Relaxed structures: Ge7Si3

One point defect at a time was put into Ge7Si3: Ge-on-Si antisite (site 3 of 3); Ge vacancy (site 6 of 7). The perfect cell has 30 atoms. Its lattice was held, and the atoms relaxed.

A neutral Ge-on-Si antisite (site 3 of 3) in Ge7Si3 (Cm), 30-atom cell, relaxed in PBEsol (GPAW):
30
Lattice="-5.9477 3.4339 0.0009 5.9482 3.4349 -0.0005 1.9844 -1.1457 -16.1807" pbc="T T T"
Ge -3.994 2.306 -13.796
Ge 0.033 2.306 -13.795
Ge 3.968 2.253 -13.796
Ge -1.981 1.143 -12.992
Si 1.985 1.144 -12.992
Si 0.003 4.578 -12.992
Ge -1.981 1.144 -10.55
Ge 1.984 1.144 -10.591
Ge 0.002 4.579 -10.591
Ge 0.006 -0.004 -9.737
Ge -1.98 3.44 -9.737
Ge 1.979 3.43 -9.737
Ge 0.003 -0.002 -7.286
Ge -1.981 3.438 -7.286
Ge 1.98 3.431 -7.286
Ge -3.962 2.287 -6.451
Ge -0.002 2.288 -6.446
Ge 3.966 2.292 -6.446
Ge -3.964 2.288 -4.002
Ge -0.001 2.289 -3.995
Ge 3.966 2.291 -3.996
Ge -1.985 1.146 -3.153
Ge 1.983 1.142 -3.157
Ge 0.003 4.581 -3.157
Si 1.982 1.142 -0.752
Si 0.003 4.581 -0.752
Si -1.985 1.146 -0.749
Si -0.004 0.002 -0.024
Si -1.978 3.437 -0.024
Si 1.982 3.43 -0.024

A neutral Ge vacancy (site 6 of 7) in Ge7Si3 (Cm), 30-atom cell, relaxed in PBEsol (GPAW):
29
Lattice="-5.9477 3.4339 0.0009 5.9482 3.4349 -0.0005 1.9844 -1.1457 -16.1807" pbc="T T T"
Si -3.948 2.28 -16.113
Si -0.026 2.274 -16.111
Si 3.966 2.32 -16.112
Ge -3.933 2.271 -13.65
Ge -0.036 2.265 -13.643
Ge 3.969 2.334 -13.644
Si 1.986 1.144 -12.911
Si 0.002 4.577 -12.91
Si -1.987 1.147 -12.651
Ge 1.993 1.147 -10.495
Ge 0.004 4.569 -10.495
Ge -0.335 0.193 -9.966
Ge -1.983 3.002 -9.986
Ge 2.357 3.651 -9.986
Ge -1.983 3.398 -7.456
Ge 2.014 3.453 -7.457
Ge -0.024 0.014 -7.445
Ge -3.967 2.29 -6.527
Ge 0.009 2.294 -6.543
Ge 3.966 2.28 -6.543
Ge -3.977 2.296 -4.026
Ge 0.009 2.299 -4.043
Ge 3.962 2.278 -4.044
Ge -1.979 1.143 -3.162
Ge 1.982 1.155 -3.133
Ge -0.008 4.574 -3.133
Si -1.979 1.143 -0.7
Si 1.978 1.16 -0.68
Si -0.016 4.576 -0.679
